Relaxed structures: BaSiN2

In BaSiN2, a fraction x of the Si atoms was replaced by Ge. Every composition used one cell of 16 atoms with 4 of these sites, and the atoms and the lattice relaxed.

Ba4Si3GeN8 (P-4), unstable to distortion according to a learned potential, relaxed in PBEsol (VASP):
{"group": "P-4", "cell": {"a": 5.591, "c": 7.449}, "sites": [["Ba", "1a", 0, 0, 0], ["Ba", "1d", 0.5, 0.5, 0.5], ["Ba", "2g", 0, 0.5, 0.2444], ["Ge", "1b", 0, 0, 0.5], ["N", "4h", 0.1131, 0.2573, 0.633], ["N", "4h", 0.2489, 0.6021, 0.8787], ["Si", "1c", 0.5, 0.5, 0], ["Si", "2g", 0, 0.5, 0.7556]]}

Ba4Si3GeN8 (P-4), unstable to distortion according to a learned potential, relaxed in r2SCAN (VASP):
{"group": "P-4", "cell": {"a": 5.595, "c": 7.551}, "sites": [["Ba", "1a", 0, 0, 0], ["Ba", "1d", 0.5, 0.5, 0.5], ["Ba", "2g", 0, 0.5, 0.2446], ["Ge", "1b", 0, 0, 0.5], ["N", "4h", 0.1064, 0.2576, 0.6331], ["N", "4h", 0.2489, 0.5954, 0.8788], ["Si", "1c", 0.5, 0.5, 0], ["Si", "2g", 0, 0.5, 0.756]]}

Ba2SiGeN4 (I-4), relaxed in HSE06 (VASP):
{"group": "I-4", "cell": {"a": 5.652, "c": 7.488}, "sites": [["Ba", "2a", 0, 0, 0], ["Ba", "2c", 0, 0.5, 0.25], ["Ge", "2b", 0, 0, 0.5], ["N", "8g", 0.1122, 0.259, 0.6287], ["Si", "2d", 0, 0.5, 0.75]]}

Ba2SiGeN4 (I-4), relaxed in PBEsol (VASP):
{"group": "I-4", "cell": {"a": 5.673, "c": 7.378}, "sites": [["Ba", "2a", 0, 0, 0], ["Ba", "2c", 0, 0.5, 0.25], ["Ge", "2b", 0, 0, 0.5], ["N", "8g", 0.1175, 0.2591, 0.6289], ["Si", "2d", 0, 0.5, 0.75]]}

Ba2SiGeN4 (I-4), relaxed in LAK (VASP):
{"group": "I-4", "cell": {"a": 5.721, "c": 7.588}, "sites": [["Ba", "2a", 0, 0, 0], ["Ba", "2c", 0, 0.5, 0.25], ["Ge", "2b", 0, 0, 0.5], ["N", "8g", 0.111, 0.2611, 0.6292], ["Si", "2d", 0, 0.5, 0.75]]}

Ba4SiGe3N8 (P-4), relaxed in PBEsol (VASP):
{"group": "P-4", "cell": {"a": 5.738, "c": 7.373}, "sites": [["Ba", "1a", 0, 0, 0], ["Ba", "1d", 0.5, 0.5, 0.5], ["Ba", "2g", 0, 0.5, 0.2543], ["Ge", "1c", 0.5, 0.5, 0], ["Ge", "2g", 0, 0.5, 0.7443], ["N", "4h", 0.121, 0.2413, 0.6178], ["N", "4h", 0.251, 0.6304, 0.8713], ["Si", "1b", 0, 0, 0.5]]}

Ba4SiGe3N8 (P-4), relaxed in r2SCAN (VASP):
{"group": "P-4", "cell": {"a": 5.747, "c": 7.486}, "sites": [["Ba", "1a", 0, 0, 0], ["Ba", "1d", 0.5, 0.5, 0.5], ["Ba", "2g", 0, 0.5, 0.254], ["Ge", "1c", 0.5, 0.5, 0], ["Ge", "2g", 0, 0.5, 0.7439], ["N", "4h", 0.1157, 0.2409, 0.6178], ["N", "4h", 0.2511, 0.6251, 0.8711], ["Si", "1b", 0, 0, 0.5]]}

BaGeN2 (I-42d), relaxed in HSE06 (VASP):
{"group": "I-42d", "cell": {"a": 5.782, "c": 7.484}, "sites": [["Ba", "4a", 0, 0, 0], ["Ge", "4b", 0, 0, 0.5], ["N", "8d", 0.1279, 0.25, 0.625]]}

BaGeN2 (I-42d), relaxed in PBEsol (VASP):
{"group": "I-42d", "cell": {"a": 5.808, "c": 7.342}, "sites": [["Ba", "4a", 0, 0, 0], ["Ge", "4b", 0, 0, 0.5], ["N", "8d", 0.1333, 0.25, 0.625]]}

BaGeN2 (I-42d), relaxed in r2SCAN (VASP):
{"group": "I-42d", "cell": {"a": 5.823, "c": 7.452}, "sites": [["Ba", "4a", 0, 0, 0], ["Ge", "4b", 0, 0, 0.5], ["N", "8d", 0.1285, 0.25, 0.625]]}
